Crystal record: ZrV3Ni8Ga4 (Pm-3m)

This crystal was derived from VNi2Ga (Fm-3m) by replacing 25% of the V by Zr in an ordered pattern.

How was it computed?
The geometry is from r2SCAN (VASP, 500 eV cutoff) under symmetry constraints. Values from PBEsol (GPAW) and the machine-learned potential PET-OMat-S follow a separate relaxation.

Computing times, on virtual CPUs of a shared Intel Xeon server
Method | k-points | One run
r2SCAN (VASP) | 5×5×5 | not given
r2SCAN (GPAW) | 5×5×5 | 25 min on 8 CPUs
PBEsol (GPAW) | 5×5×5 | 3.7 min on 6 CPUs
MGGAC (VASP) | 5×5×5 | not given
PET-OMat-S | n/a | under 1 s on 1 CPU
One run is the wall time to compute the 16-atom cell from scratch, at fixed geometry with those k-points, plus any analysis of its bands, orbitals and charges, which differs between methods.

The properties listed below are for a state with no moment on Ni. The density of states is a broadened average over interpolated bands, and can be 20% or more from the value at the Fermi level itself.

Where are the atoms?
data_ZrV3Ni8Ga4
_symmetry_space_group_name_H-M 'Pm-3m'
_symmetry_Int_Tables_number 221
_cell_length_a 5.829
_cell_length_b 5.829
_cell_length_c 5.829
_cell_angle_alpha 90
_cell_angle_beta 90
_cell_angle_gamma 90
loop_
_atom_site_label
_atom_site_fract_x
_atom_site_fract_y
_atom_site_fract_z
Zr1 0 0 0
V1 0 0.5 0.5
Ni1 0.2611 0.2611 0.2611
Ga1 0.5 0.5 0.5
Ga2 0 0 0.5

What does the calculation predict?
Formation energy (eV/atom): r2SCAN gives −0.368, PBEsol gives −0.376, PET-OMat-S gives −0.344
Volume per atom (Å³): r2SCAN gives 12.38, PBEsol gives 12.30, PET-OMat-S gives 12.65
Bulk modulus (GPa): PET-OMat-S gives 175
Density of states within 0.4 eV of E_F (states/eV per atom): r2SCAN gives 0.76, PBEsol gives 0.88

It has no band gap in r2SCAN, and the states at the Fermi level are mainly Ni d and V d.

What is known of its stability?
At 0 K, PET-OMat-S finds no imaginary vibration at the zone centre. Its r2SCAN energy of mixing from VNi2Ga and ZrNi2Ga in the Fm-3m structure is +9 meV/atom.